Relaxed structures: Mg2Cd4Se5Te

In Mg2Cd4Se5Te, one Se atom in 20 (site 5 of 5) was replaced by P, As or I. All runs used one cell of 48 atoms, in which the atoms and the lattice relaxed.

Mg2Cd4Se5Te (P1), relaxed in r2SCAN (our DFT code):
48
Lattice="-8.7622 -2.1754 -7.101 -2.5148 8.7079 7.1131 2.5127 8.7086 -7.1147" pbc="T T T"
Cd -3.8 6.532 -10.686
Mg -7.509 4.356 -10.527
Mg -7.509 8.71 -10.528
Se -5.043 4.355 -9.761
Se -5.043 8.709 -9.761
Mg -8.642 2.179 -7.198
Mg -8.643 6.533 -7.199
Cd -1.328 6.532 -7.158
Mg -8.643 10.887 -7.199
Cd -5.003 4.355 -7.094
Cd -5.004 8.709 -7.095
Cd -5.004 13.063 -7.095
Se -6.265 2.178 -6.236
Se -2.525 4.355 -6.203
Se -6.265 6.532 -6.236
Se -2.525 8.709 -6.203
Se -6.266 10.886 -6.236
Cd -6.314 2.178 -3.571
Cd -6.314 6.532 -3.572
Cd -6.315 10.886 -3.572
Cd -2.483 4.355 -3.531
Cd -2.483 8.709 -3.532
Cd -2.484 13.063 -3.532
Mg -10.023 4.356 -3.414
Mg -10.023 8.71 -3.414
Se -3.787 2.178 -2.702
Se 0.061 4.354 -2.662
Se -3.788 6.532 -2.702
Se 0.061 8.709 -2.663
Se -3.789 10.886 -2.703
Se 0.06 13.063 -2.663
Se -3.789 15.24 -2.703
Se -7.557 4.355 -2.647
Se -7.557 8.709 -2.648
Mg -11.157 6.533 -0.085
Cd -3.842 2.178 -0.043
Cd -3.842 6.532 -0.044
Cd -7.517 8.709 0.019
Cd -3.843 10.886 -0.044
Te -1.211 2.177 0.919
Se -5.038 4.355 0.911
Se -8.779 6.532 0.878
Te -1.211 6.531 0.918
Se -5.039 8.709 0.911
Te -1.212 10.885 0.918
Te -1.212 15.24 0.918
Cd -4.997 8.709 3.582
Se -2.453 8.708 4.451

Mg2Cd4Se5Te (P1), relaxed in PBEsol (our DFT code):
48
Lattice="-8.7045 -2.1597 -7.0538 -2.4978 8.6489 7.0641 2.4944 8.6497 -7.0663" pbc="T T T"
Cd -3.774 6.489 -10.611
Mg -7.46 4.328 -10.454
Mg -7.461 8.652 -10.455
Se -4.997 4.326 -9.69
Se -4.997 8.651 -9.69
Mg -8.582 2.165 -7.153
Mg -8.583 6.49 -7.154
Mg -8.584 10.815 -7.154
Cd -1.323 6.489 -7.11
Cd -4.965 4.326 -7.045
Cd -4.966 8.651 -7.045
Cd -4.967 12.975 -7.046
Se -6.208 2.164 -6.187
Se -2.505 4.326 -6.162
Se -6.209 6.488 -6.188
Se -2.506 8.651 -6.163
Se -6.21 10.813 -6.188
Cd -6.269 2.164 -3.545
Cd -2.481 4.326 -3.512
Cd -6.27 6.488 -3.546
Cd -2.481 8.651 -3.513
Cd -6.271 10.813 -3.546
Cd -2.482 12.975 -3.513
Mg -9.956 4.327 -3.389
Mg -9.957 8.652 -3.389
Se -3.765 2.163 -2.682
Se 0.039 4.325 -2.656
Se -3.766 6.488 -2.683
Se 0.038 8.65 -2.656
Se -3.767 10.813 -2.684
Se 0.038 12.974 -2.657
Se -3.768 15.137 -2.684
Se -7.493 4.326 -2.625
Se -7.494 8.651 -2.625
Mg -11.079 6.49 -0.089
Cd -3.818 2.164 -0.045
Cd -3.819 6.488 -0.045
Cd -7.462 8.65 0.02
Cd -3.82 10.813 -0.046
Te -1.211 2.163 0.911
Se -5.001 4.326 0.903
Se -8.705 6.488 0.878
Te -1.212 6.487 0.91
Se -5.002 8.65 0.903
Te -1.213 10.812 0.91
Te -1.214 15.137 0.909
Cd -4.977 8.65 3.553
Se -2.458 8.649 4.409

Mg2Cd4Se5Te (P1), relaxed in HSE06 (VASP):
48
Lattice="-8.7682 -2.1774 -7.1042 -2.5192 8.7143 7.1201 2.5183 8.7158 -7.1223" pbc="T T T"
Cd -3.803 6.539 -10.694
Mg -7.511 4.358 -10.534
Mg -7.511 8.716 -10.534
Se -5.049 4.36 -9.77
Se -5.049 8.717 -9.771
Mg -8.648 2.179 -7.201
Mg -8.648 6.536 -7.202
Cd -1.319 6.537 -7.161
Mg -8.648 10.894 -7.202
Cd -5.009 4.359 -7.1
Cd -5.009 8.717 -7.101
Cd -5.01 13.074 -7.102
Se -6.273 2.18 -6.24
Se -2.524 4.359 -6.211
Se -6.273 6.538 -6.24
Se -2.524 8.716 -6.211
Se -6.273 10.895 -6.241
Cd -6.322 2.181 -3.572
Cd -6.322 6.538 -3.573
Cd -6.322 10.896 -3.573
Cd -2.484 4.359 -3.536
Cd -2.485 8.716 -3.536
Cd -2.485 13.074 -3.537
Mg -10.03 4.357 -3.413
Mg -10.03 8.715 -3.413
Se -3.79 2.18 -2.702
Se 0.065 4.357 -2.664
Se -3.79 6.537 -2.702
Se 0.065 8.714 -2.664
Se -3.79 10.895 -2.703
Se 0.064 13.072 -2.665
Se -3.79 15.252 -2.703
Se -7.567 4.359 -2.649
Se -7.568 8.717 -2.649
Mg -11.167 6.535 -0.081
Cd -3.838 2.179 -0.039
Cd -3.838 6.537 -0.04
Cd -7.528 8.716 0.02
Cd -3.838 10.894 -0.04
Te -1.205 2.177 0.922
Se -5.043 4.358 0.91
Se -8.792 6.537 0.881
Te -1.205 6.535 0.922
Se -5.043 8.715 0.91
Te -1.206 10.892 0.921
Te -1.206 15.25 0.921
Cd -5.003 8.715 3.585
Se -2.454 8.714 4.457

P substituting for Se (site 5 of 5) in Mg2Cd4Se5Te (P1), 1 in 20, relaxed in r2SCAN (our DFT code):
48
Lattice="-8.7368 -2.1913 -7.0925 -2.5004 8.6981 7.1182 2.5255 8.6966 -7.1075" pbc="T T T"
Cd -3.861 6.635 -10.629
Mg -7.461 4.328 -10.506
Mg -7.442 8.666 -10.487
Se -4.997 4.342 -9.752
P -5.026 8.686 -9.772
Cd -4.982 8.692 -7.272
Mg -8.588 2.157 -7.183
Mg -8.583 6.503 -7.185
Cd -1.315 6.53 -7.167
Mg -8.58 10.853 -7.181
Cd -1.312 10.851 -7.161
Cd -4.987 4.347 -7.088
Cd -4.969 13.023 -7.086
Se -6.225 2.173 -6.198
Se -2.502 4.351 -6.197
Se -6.211 6.535 -6.22
Se -2.526 8.695 -6.203
Se -6.206 10.845 -6.21
Cd -6.282 6.507 -3.564
Cd -6.274 10.861 -3.552
Cd -6.364 2.026 -3.504
Cd -2.465 4.342 -3.527
Cd -2.468 8.689 -3.533
Cd -2.458 13.048 -3.515
Mg -9.966 4.328 -3.393
Mg -9.974 8.679 -3.396
Se -3.779 2.177 -2.701
Se 0.076 4.345 -2.655
Se -3.761 6.517 -2.687
Se 0.067 8.686 -2.657
Se -3.751 10.867 -2.683
Se 0.084 13.048 -2.651
Se -3.777 15.215 -2.699
Se -7.502 4.328 -2.639
Se -7.513 8.684 -2.624
Mg -11.103 6.504 -0.077
Cd -3.818 6.52 -0.03
Cd -7.5 8.688 0.046
Cd -3.817 10.866 -0.025
Te -1.205 2.173 0.926
Se -5.011 4.339 0.921
Se -8.737 6.501 0.909
Te -1.189 6.522 0.929
Se -5.014 8.691 0.929
Te -1.184 10.87 0.928
Te -1.187 15.221 0.93
Cd -4.983 8.692 3.606
Se -2.433 8.694 4.454

P substituting for Se (site 5 of 5) in Mg2Cd4Se5Te (P1), 1 in 20, relaxed in PBEsol (our DFT code):
48
Lattice="-8.6801 -2.1774 -7.0506 -2.4755 8.6379 7.0671 2.5027 8.6369 -7.0562" pbc="T T T"
Cd -3.842 6.588 -10.553
Mg -7.413 4.297 -10.437
Mg -7.388 8.605 -10.419
Se -4.952 4.312 -9.683
P -4.987 8.626 -9.701
Cd -4.94 8.631 -7.223
Mg -8.527 2.137 -7.145
Mg -8.516 6.457 -7.148
Cd -1.31 6.486 -7.12
Mg -8.513 10.777 -7.145
Cd -1.309 10.774 -7.117
Cd -4.952 4.316 -7.041
Cd -4.935 12.934 -7.039
Se -2.485 4.321 -6.158
Se -6.151 6.493 -6.173
Se -2.509 8.634 -6.161
Se -6.146 10.767 -6.163
Se -6.17 2.159 -6.149
Cd -6.323 2.013 -3.48
Cd -2.463 4.311 -3.509
Cd -6.237 6.462 -3.539
Cd -2.464 8.628 -3.514
Cd -6.228 10.785 -3.529
Cd -2.455 12.959 -3.498
Mg -9.896 4.295 -3.374
Mg -9.904 8.617 -3.378
Se -3.763 2.162 -2.689
Se -3.738 6.471 -2.669
Se 0.046 8.627 -2.652
Se -3.727 10.792 -2.665
Se -3.757 15.11 -2.683
Se -7.435 4.298 -2.621
Se 0.053 4.316 -2.649
Se -7.447 8.624 -2.604
Se 0.061 12.956 -2.647
Mg -11.018 6.461 -0.09
Cd -3.79 6.473 -0.033
Cd -7.441 8.628 0.043
Cd -3.788 10.791 -0.028
Te -1.208 2.159 0.915
Se -4.972 4.308 0.909
Se -8.659 6.456 0.907
Te -1.185 6.477 0.919
Se -4.973 8.631 0.917
Te -1.179 10.795 0.918
Te -1.183 15.116 0.92
Cd -4.959 8.632 3.574
Se -2.434 8.633 4.407

P substituting for Se (site 5 of 5) in Mg2Cd4Se5Te (P1), 1 in 20, relaxed in HSE06 (our DFT code):
48
Lattice="-8.7325 -2.1748 -7.0334 -2.5617 8.7039 7.1139 2.5634 8.71 -7.1209" pbc="T T T"
Cd -3.802 6.648 -10.616
Mg -7.446 4.354 -10.444
Mg -7.451 8.708 -10.364
P -4.973 8.711 -9.774
Se -4.972 4.369 -9.728
Cd -1.291 6.541 -7.161
Cd -5.043 8.713 -7.231
Mg -8.584 2.178 -7.106
Cd -4.973 4.366 -7.067
Mg -8.623 6.52 -7.129
Mg -8.614 10.9 -7.113
Cd -1.27 10.877 -7.128
Cd -4.96 13.05 -7.074
Se -6.2 2.188 -6.166
Se -2.482 4.365 -6.187
Se -6.232 6.545 -6.201
Se -2.531 8.718 -6.243
Se -6.222 10.88 -6.191
Cd -2.501 8.707 -3.555
Cd -6.346 2.052 -3.479
Cd -2.462 4.356 -3.516
Cd -6.309 6.526 -3.536
Cd -6.309 10.893 -3.527
Cd -2.472 13.066 -3.517
Mg -9.992 4.352 -3.327
Mg -10.012 8.706 -3.339
Se -3.752 2.182 -2.658
Se -3.774 6.531 -2.685
Se 0.046 8.696 -2.668
Se -3.771 10.885 -2.683
Se -3.782 15.237 -2.698
Se -7.517 4.34 -2.612
Se 0.084 4.35 -2.642
Se -7.54 8.707 -2.601
Se 0.071 13.077 -2.644
Mg -11.153 6.521 -0.001
Cd -3.843 6.536 -0.023
Cd -3.847 10.886 -0.02
Cd -7.539 8.703 0.068
Se -5.031 4.348 0.934
Se -8.771 6.513 0.934
Te -1.212 6.519 0.934
Se -5.044 8.708 0.936
Te -1.21 10.884 0.924
Te -1.227 15.249 0.931
Te -1.18 2.171 0.99
Cd -5.026 8.7 3.614
Se -2.475 8.704 4.465

As substituting for Se (site 5 of 5) in Mg2Cd4Se5Te (P1), 1 in 20, relaxed in r2SCAN (our DFT code):
48
Lattice="-8.7309 -2.1847 -7.0379 -2.5536 8.7058 7.1208 2.5695 8.7112 -7.1219" pbc="T T T"
Cd -3.76 6.591 -10.655
Mg -7.44 4.347 -10.453
As -4.976 8.707 -9.777
Se -4.968 4.359 -9.731
Cd -1.288 6.542 -7.161
Cd -5.033 8.706 -7.172
Mg -8.58 2.173 -7.111
Cd -4.956 4.373 -7.072
Mg -8.615 6.513 -7.124
Mg -8.604 10.891 -7.11
Cd -1.264 10.871 -7.138
Cd -4.938 13.029 -7.078
Se -6.19 2.193 -6.192
Se -2.472 4.366 -6.186
Se -6.23 6.531 -6.183
Se -2.517 8.716 -6.226
Se -6.219 10.883 -6.172
Cd -6.3 2.089 -3.513
Cd -2.442 4.363 -3.516
Cd -6.307 6.52 -3.523
Cd -2.502 8.698 -3.546
Cd -6.3 10.882 -3.513
Cd -2.465 13.062 -3.513
Mg 1.211 10.878 -3.362
Mg -9.99 4.343 -3.331
Mg -10.003 8.699 -3.337
Se -3.73 2.189 -2.665
Se -3.772 6.523 -2.679
Se 0.04 8.685 -2.658
Se -3.763 10.883 -2.677
Se -3.756 15.238 -2.692
Se -7.515 4.335 -2.611
Se 0.098 4.355 -2.641
Se -7.533 8.701 -2.594
Se 0.073 13.086 -2.637
Mg -11.144 6.513 -0.002
Cd -3.841 6.529 -0.02
Cd -3.84 10.885 -0.016
Cd -7.523 8.7 0.075
Se -5.024 4.341 0.939
Se -8.754 6.499 0.914
Te -1.21 6.521 0.937
Se -5.032 8.706 0.942
Te -1.203 10.887 0.93
Te -1.214 15.254 0.935
Te -1.185 2.174 0.973
Cd -5.009 8.702 3.617
Se -2.461 8.706 4.471

As substituting for Se (site 5 of 5) in Mg2Cd4Se5Te (P1), 1 in 20, relaxed in PBEsol (our DFT code):
48
Lattice="-8.6725 -2.169 -7.0004 -2.5286 8.6404 7.0739 2.5474 8.6492 -7.078" pbc="T T T"
Cd -3.739 6.542 -10.594
Mg -7.391 4.315 -10.393
Se -4.922 4.331 -9.669
As -4.936 8.646 -9.712
Mg -8.521 2.154 -7.081
Mg -8.543 6.465 -7.094
Cd -1.282 6.497 -7.117
Cd -4.985 8.641 -7.133
Mg -8.532 10.809 -7.081
Cd -1.263 10.791 -7.1
Cd -4.919 4.342 -7.031
Cd -4.901 12.935 -7.037
Se -6.136 2.178 -6.153
Se -2.497 8.652 -6.183
Se -2.453 4.334 -6.15
Se -6.167 6.485 -6.137
Se -6.155 10.802 -6.129
Cd -6.258 2.077 -3.498
Cd -2.442 4.328 -3.5
Cd -6.259 6.471 -3.502
Cd -2.494 8.634 -3.528
Cd -6.249 10.802 -3.494
Cd -2.46 12.969 -3.498
Mg 1.207 10.797 -3.352
Mg -9.917 4.309 -3.317
Mg -9.931 8.634 -3.324
Se -3.717 2.172 -2.652
Se -3.748 6.475 -2.66
Se 0.021 8.621 -2.655
Se -3.736 10.804 -2.659
Se -3.736 15.129 -2.675
Se -7.448 4.301 -2.593
Se 0.074 4.323 -2.639
Se -7.465 8.638 -2.578
Se 0.053 12.99 -2.636
Mg -11.061 6.465 -0.019
Cd -3.812 6.48 -0.022
Cd -3.809 10.804 -0.019
Cd -7.462 8.637 0.068
Se -4.984 4.31 0.932
Se -8.676 6.452 0.908
Te -1.206 6.475 0.928
Se -4.991 8.642 0.933
Te -1.196 10.807 0.92
Te -1.208 15.141 0.923
Te -1.193 2.158 0.956
Cd -4.986 8.638 3.587
Se -2.462 8.64 4.426

As substituting for Se (site 5 of 5) in Mg2Cd4Se5Te (P1), 1 in 20, relaxed in HSE06 (VASP):
48
Lattice="-8.7173 -2.1827 -6.993 -2.5905 8.7355 7.1143 2.5879 8.7343 -7.114" pbc="T T T"
Cd -3.74 6.585 -10.629
Mg -7.425 4.361 -10.391
As -4.936 8.736 -9.802
Se -4.952 4.359 -9.705
Mg -8.633 6.531 -7.073
Cd -1.273 6.558 -7.143
Cd -5.074 8.743 -7.143
Cd -1.214 10.915 -7.082
Mg -8.563 2.187 -7.045
Cd -4.943 4.385 -7.049
Mg -8.625 10.947 -7.046
Se -2.521 8.752 -6.254
Se -6.167 2.202 -6.159
Se -2.453 4.376 -6.168
Se -6.236 6.549 -6.179
Se -6.229 10.931 -6.16
Cd -2.523 8.727 -3.556
Cd -6.29 2.138 -3.482
Cd -2.441 4.377 -3.495
Cd -6.318 6.557 -3.509
Cd -6.315 10.916 -3.494
Cd -2.482 13.11 -3.497
Mg -10 4.376 -3.278
Mg -10.018 8.736 -3.288
Mg 1.176 10.921 -3.273
Se -3.775 6.547 -2.674
Se 0.026 8.703 -2.652
Se -3.769 10.916 -2.67
Se -3.768 15.286 -2.679
Se -3.712 2.196 -2.621
Se -7.523 4.37 -2.599
Se 0.104 4.361 -2.619
Se -7.547 8.734 -2.575
Se 0.059 13.142 -2.614
Cd -3.849 6.559 -0.009
Cd -3.849 10.922 -0.004
Cd -7.515 4.341 0.056
Mg -11.156 6.537 0.054
Cd -7.543 8.732 0.093
Se -5.023 4.359 0.947
Se -8.763 6.519 0.926
Te -1.218 6.531 0.947
Te -1.21 10.919 0.936
Se -5.044 8.739 0.952
Te -1.24 15.31 0.95
Te -1.134 2.173 1.056
Cd -5.04 8.733 3.628
Se -2.489 8.739 4.483

I substituting for Se (site 5 of 5) in Mg2Cd4Se5Te (P1), 1 in 20, relaxed in r2SCAN (our DFT code):
48
Lattice="-8.8063 -2.1868 -7.1407 -2.5465 8.7753 7.1696 2.5308 8.7671 -7.1651" pbc="T T T"
Cd -3.625 6.272 -10.905
Mg -7.561 4.383 -10.607
Se -5.089 4.373 -9.822
I -5.028 8.777 -9.804
Mg -8.702 2.212 -7.243
Cd -5.001 4.409 -7.153
Mg -8.716 6.588 -7.218
Cd -1.357 6.551 -7.193
Mg -8.72 10.96 -7.221
Cd -5.053 8.78 -6.732
Se -6.289 2.205 -6.337
Se -2.535 4.371 -6.234
Se -6.33 6.546 -6.24
Se -2.501 8.77 -6.215
Se -6.336 11.011 -6.237
Cd -6.148 2.536 -3.738
Cd -6.37 6.608 -3.551
Cd -2.473 4.409 -3.549
Cd -2.53 8.759 -3.52
Cd -6.37 10.96 -3.547
Mg 1.028 10.955 -3.524
Cd -2.521 13.148 -3.546
Mg -10.107 4.398 -3.442
Mg -10.096 8.778 -3.421
Se -3.756 2.201 -2.706
Se -7.634 4.417 -2.654
Se 0.079 4.385 -2.674
Se -3.826 6.566 -2.717
Se 0.042 8.746 -2.657
Se -7.625 8.783 -2.654
Se -3.824 10.962 -2.715
Se 0.043 13.165 -2.661
Se -3.777 15.355 -2.695
Mg -11.249 6.569 -0.083
Cd -3.887 6.581 -0.053
Cd -3.897 2.22 -0.041
Cd -7.541 4.382 0.014
Cd -7.544 8.784 0.015
Cd -3.888 10.966 -0.05
Se -8.835 6.581 0.826
Te -1.225 2.188 0.9
Se -5.074 4.395 0.934
Te -1.237 6.573 0.923
Se -5.07 8.771 0.911
Te -1.241 10.96 0.934
Te -1.243 15.346 0.926
Cd -5.024 8.78 3.579
Se -2.476 8.771 4.487

I substituting for Se (site 5 of 5) in Mg2Cd4Se5Te (P1), 1 in 20, relaxed in PBEsol (our DFT code):
48
Lattice="-8.7293 -2.1733 -7.0869 -2.5284 8.7178 7.1217 2.5154 8.7118 -7.1191" pbc="T T T"
Cd -3.599 6.248 -10.821
Mg -7.488 4.354 -10.529
Se -5.019 4.34 -9.747
I -4.967 8.718 -9.735
Mg -8.62 2.203 -7.192
Mg -8.635 6.547 -7.167
Mg -8.64 10.887 -7.169
Cd -4.953 4.377 -7.098
Cd -1.348 6.508 -7.146
Cd -5.004 8.721 -6.71
Se -6.213 2.189 -6.283
Se -2.503 4.343 -6.191
Se -6.254 6.501 -6.189
Se -2.47 8.714 -6.177
Se -6.259 10.939 -6.187
Cd -6.109 2.496 -3.699
Cd -2.466 4.381 -3.529
Cd -6.309 6.562 -3.526
Cd -2.519 8.701 -3.506
Cd -6.308 10.884 -3.523
Mg 1.014 10.886 -3.504
Cd -2.513 13.061 -3.527
Mg -10.019 4.372 -3.408
Mg -10.006 8.721 -3.385
Se -3.723 2.187 -2.682
Se 0.059 4.358 -2.668
Se -3.788 6.526 -2.691
Se -3.784 10.89 -2.691
Se 0.022 13.087 -2.654
Se -3.742 15.256 -2.674
Se -7.55 4.389 -2.622
Se -7.538 8.724 -2.625
Se 0.023 8.687 -2.65
Mg -11.15 6.524 -0.077
Cd -3.855 6.541 -0.051
Cd -3.867 2.204 -0.039
Cd -7.472 4.352 0.023
Cd -7.474 8.727 0.02
Cd -3.856 10.897 -0.048
Se -8.741 6.539 0.834
Te -1.221 2.176 0.888
Se -5.021 4.369 0.932
Te -1.234 6.534 0.918
Se -5.018 8.717 0.909
Te -1.239 10.89 0.931
Te -1.243 15.248 0.916
Cd -5.003 8.725 3.552
Se -2.481 8.716 4.447

I substituting for Se (site 5 of 5) in Mg2Cd4Se5Te (P1), 1 in 20, relaxed in HSE06 (VASP):
48
Lattice="-8.8187 -2.1849 -7.1413 -2.5537 8.7757 7.1722 2.5367 8.7703 -7.1717" pbc="T T T"
Cd -3.636 6.288 -10.906
Mg -7.567 4.385 -10.61
Se -5.097 4.378 -9.829
I -5.057 8.783 -9.817
Mg -8.713 2.215 -7.245
Cd -5.01 4.412 -7.157
Mg -8.727 6.591 -7.22
Cd -1.345 6.557 -7.195
Mg -8.732 10.961 -7.224
Cd -5.061 8.784 -6.751
Se -6.303 2.209 -6.336
Se -2.537 4.377 -6.242
Se -6.342 6.552 -6.245
Se -2.507 8.773 -6.223
Se -6.348 11.012 -6.243
Cd -6.165 2.529 -3.734
Cd -2.475 4.412 -3.553
Cd -6.38 6.613 -3.552
Cd -2.524 13.153 -3.554
Cd -2.533 8.763 -3.524
Cd -6.38 10.965 -3.549
Mg 1.017 10.957 -3.533
Mg -10.12 4.401 -3.44
Mg -10.11 8.78 -3.419
Se -3.765 2.203 -2.708
Se -7.649 4.419 -2.658
Se 0.08 4.385 -2.676
Se -3.831 6.57 -2.715
Se 0.043 8.746 -2.66
Se -7.642 8.787 -2.655
Se -3.829 10.967 -2.715
Se 0.042 13.169 -2.666
Se -3.787 15.359 -2.7
Mg -11.266 6.569 -0.081
Cd -3.893 2.218 -0.038
Cd -7.558 4.383 0.014
Cd -3.884 6.583 -0.046
Cd -7.561 8.786 0.017
Cd -3.886 10.97 -0.044
Se -8.855 6.582 0.83
Te -1.221 2.186 0.901
Se -5.083 4.394 0.93
Te -1.232 6.574 0.925
Se -5.081 8.774 0.91
Te -1.237 10.961 0.936
Te -1.238 15.347 0.926
Cd -5.034 8.781 3.582
Se -2.48 8.771 4.489
